Crystal record: Co5Al3Ga3 (Imm2)

This crystal was derived from Co5Ga6 (Immm) by replacing 50% of the Ga by Al in an ordered pattern.

We optimised the atoms and lattice with plane-wave r2SCAN in VASP, keeping the symmetry. We then ran LDA (GPAW) on the result. For comparison we relaxed it with PBEsol (VASP) and the machine-learned potential MACE-MPA-0.

Computing times, on virtual CPUs of a shared Intel Xeon server
Method | k-points | One run
r2SCAN (VASP) | 8×8×8 | not given
r2SCAN (GPAW) | 8×8×8 | 9.6 min on 8 CPUs
PBEsol (VASP) | 8×8×8 | not given
LDA (GPAW) | 8×8×8 | 14 min on 2 CPUs
OFR2 (VASP) | 8×8×8 | not given
MACE-MPA-0 | n/a | under 1 s on 1 CPU
One run is the wall time to compute the 11-atom cell from scratch, at fixed geometry with those k-points, plus any analysis of its bands, orbitals and charges, which differs between methods.

The properties listed below are for a state with no moment on Co. The density of states is a broadened average over interpolated bands, and can be 20% or more from the value at the Fermi level itself.

data_Co5Al3Ga3
_symmetry_space_group_name_H-M 'Imm2'
_symmetry_Int_Tables_number 44
_cell_length_a 4.004
_cell_length_b 11.983
_cell_length_c 5.566
_cell_angle_alpha 90
_cell_angle_beta 90
_cell_angle_gamma 90
loop_
_atom_site_label
_atom_site_fract_x
_atom_site_fract_y
_atom_site_fract_z
Co1 0 0 0.0009
Co2 0 0.326 0.9996
Co3 0 0.338 0.4998
Al1 0.5 0 0.2655
Ga1 0 0.5 0.2333
Al2 0 0.162 0.7418
Ga2 0 0.1621 0.259

Property | Method and value
Formation energy (eV/atom) | r2SCAN gives −0.361, PBEsol gives −0.460, MACE-MPA-0 gives −0.422
Volume per atom (Å³) | r2SCAN gives 12.14, PBEsol gives 12.11, MACE-MPA-0 gives 12.54
Bulk modulus (GPa) | MACE-MPA-0 gives 161
Density of states within 0.4 eV of E_F (states/eV per atom) | r2SCAN gives 0.43, PBEsol gives 0.50, LDA gives 0.50

It has no band gap in r2SCAN, and the states at the Fermi level are mainly Co d.

At 0 K, MACE-MPA-0 finds no imaginary vibration in a supercell of 22 atoms.